Relaxed structures: RhPtPb4

Shear strain was applied to RhPtPb4 between [001] and [110]. The strain is the decrease of the right angle between them, in hundredths of a radian. Only the atoms relaxed in the strained cells.

RhPtPb4 (I422), +2.25% shear strain between [001] and [110], relaxed in PBE:
{"group": "C2", "cell": {"a": 5.898, "b": 9.822, "c": 5.671, "beta": 120.03}, "sites": [["Pb", "2b", 0, 0.0874, 0.5], ["Pb", "2b", 0, 0.4134, 0.5], ["Pb", "4c", 0.164, 0.7499, 0.8258], ["Pt", "2a", 0, 0.9993, 0], ["Rh", "2a", 0, 0.5, 0]]}

RhPtPb4 (I422), +4.5% shear strain between [001] and [110], relaxed in PBE:
{"group": "C2", "cell": {"a": 5.899, "b": 9.822, "c": 5.615, "beta": 119.08}, "sites": [["Pb", "2b", 0, 0.0878, 0.5], ["Pb", "2b", 0, 0.4137, 0.5], ["Pb", "4c", 0.1651, 0.7498, 0.8256], ["Pt", "2a", 0, 0.9986, 0], ["Rh", "2a", 0, 0.5002, 0]]}

RhPtPb4 (I422), +6.75% shear strain between [001] and [110], relaxed in PBE:
{"group": "C2", "cell": {"a": 5.901, "b": 9.822, "c": 5.558, "beta": 118.11}, "sites": [["Pb", "2b", 0, 0.088, 0.5], ["Pb", "2b", 0, 0.4141, 0.5], ["Pb", "4c", 0.1661, 0.7498, 0.8253], ["Pt", "2a", 0, 0.9978, 0], ["Rh", "2a", 0, 0.5006, 0]]}
